Relaxed structures: BaSnO3

In BaSnO3, every O atom was replaced by N or S. Each began in the structure of BaSnO3, and the atoms and the lattice relaxed within its symmetry.

BaSnO3 (Imma), relaxed in SCAN (VASP):
{"group": "Imma", "cell": {"a": 5.841, "b": 8.261, "c": 5.842}, "sites": [["Ba", "4e", 0, 0.25, 0.5], ["O", "4e", 0, 0.25, 0.9999], ["O", "8g", 0.25, 0, 0.25], ["Sn", "4a", 0, 0, 0]]}

BaSnN3 (Pm-3m), relaxed in SCAN (VASP):
{"group": "Pm-3m", "cell": {"a": 4.253}, "sites": [["Ba", "1b", 0.5, 0.5, 0.5], ["N", "3d", 0, 0, 0.5], ["Sn", "1a", 0, 0, 0]]}

BaSnS3 (Imma), unstable to distortion according to a learned potential, relaxed in SCAN (VASP):
{"group": "Imma", "cell": {"a": 7.022, "b": 9.939, "c": 7.27}, "sites": [["Ba", "4e", 0, 0.25, 0.4927], ["S", "4e", 0, 0.25, 0.9215], ["S", "8g", 0.25, 0.0479, 0.25], ["Sn", "4a", 0, 0, 0]]}

BaSnN3 (Imma), held on the lattice of BaSnO3, relaxed in PBE (VASP):
{"group": "Imma", "cell": {"a": 5.909, "b": 8.357, "c": 5.91}, "sites": [["Ba", "4e", 0, 0.25, 0.5], ["N", "4e", 0, 0.25, 0.0001], ["N", "8g", 0.25, 0.0001, 0.75], ["Sn", "4a", 0, 0, 0]]}

BaSnN3 (started in Imma), held on the lattice of BaSnO3, relaxed in SCAN (VASP):
{"group": "Pm-3m", "cell": {"a": 4.131}, "sites": [["Ba", "1b", 0.5, 0.5, 0.5], ["N", "3d", 0, 0, 0.5], ["Sn", "1a", 0, 0, 0]]}
